Relaxed structures: BiInGa2O6

The Bi and In atoms of BiInGa2O6 were arranged in different patterns on the sites that they share. All patterns used one cell of 20 atoms with 4 of these sites, and the atoms and the lattice relaxed.

BiInGa2O6 (R-3), R-3 order with 0% unlike pairs, relaxed in PBE (VASP):
{"group": "R-3", "cell": {"a": 5.268, "c": 34.169}, "sites": [["Bi", "6c", 0, 0, 0.2026], ["Ga", "6c", 0, 0, 0.0662], ["Ga", "6c", 0, 0, 0.4079], ["In", "6c", 0, 0, 0.3204], ["O", "18f", 0.0092, 0.3626, 0.7692], ["O", "18f", 0.0182, 0.3807, 0.2962]]}
